Relaxed structures from a DFT study of ZnO (P63mc) with Nb on 2.78% of the Zn sites (1.2×10²¹ cm⁻³); periodic array of neutral dopants, at the undoped r2SCAN lattice

They can include metastable forms, forms that only their symmetry keeps from distorting, and reference structures, such as a clean host or a free molecule. Many lattices were held, and may come from another functional.

A doped cell (1 Nb, 36 O and 35 Zn atoms, net moment 1.7 μB), relaxed in r2SCAN on the undoped crystal's lattice:
72
Lattice="9.7064 0 0 4.8532 8.406 0 0 0 10.4233" pbc="T T T"
Zn 6.406 1.924 0.04
Zn 9.752 1.929 0.035
Zn 4.869 4.586 0.04
Zn 11.311 4.616 0.034
Zn 6.546 7.481 0.035
Zn 9.653 7.488 0.034
O 12.95 7.476 1.822
O 3.231 1.865 1.951
O 6.476 1.864 1.995
O 9.697 1.865 1.99
O 4.852 4.677 1.995
O 8.09 4.671 1.962
O 11.329 4.682 1.991
O 6.464 7.466 1.99
O 9.719 7.47 1.991
Zn 1.623 0.937 2.607
Zn 4.84 0.941 2.608
Zn 8.088 0.922 2.627
Zn 3.234 3.721 2.608
Zn 6.483 3.743 2.617
Zn 9.701 3.744 2.612
Zn 4.842 6.544 2.627
Zn 8.093 6.529 2.612
Zn 11.344 6.55 2.621
O 1.621 0.936 4.575
O 4.845 0.938 4.576
O 8.089 0.903 4.605
O 3.235 3.727 4.576
O 6.477 3.739 4.583
O 9.705 3.74 4.579
O 8.092 6.535 4.579
O 4.826 6.554 4.605
O 11.357 6.557 4.601
Zn 3.232 1.866 5.215
Zn 6.46 1.87 5.184
Zn 9.715 1.873 5.184
Zn 4.849 4.659 5.184
Zn 8.091 4.672 5.208
Zn 11.329 4.665 5.184
Zn 6.479 7.477 5.184
Zn 9.705 7.479 5.184
Zn 12.945 7.474 5.315
O 3.23 1.865 7.193
O 6.449 1.877 7.167
O 9.724 1.879 7.168
O 4.85 4.647 7.167
O 8.091 4.671 7.186
O 11.331 4.654 7.167
O 6.489 7.482 7.168
O 9.696 7.486 7.167
O 12.949 7.476 7.401
Zn 8.086 1.029 7.734
Zn 4.935 6.489 7.734
Zn 11.25 6.495 7.744
Zn 1.618 0.934 7.806
Zn 4.845 0.938 7.806
Zn 3.235 3.727 7.806
Zn 6.475 3.738 7.795
Zn 9.709 3.741 7.795
Zn 8.094 6.537 7.795
O 1.59 0.918 9.791
O 4.858 0.928 9.791
O 8.074 1.045 9.781
O 3.232 3.743 9.791
O 6.48 3.741 9.774
O 9.706 3.748 9.774
O 4.942 6.469 9.781
O 8.099 6.532 9.774
O 11.26 6.501 9.779
Nb 12.977 7.492 10.137
Zn 3.222 1.86 10.403
Zn 8.091 4.671 10.417
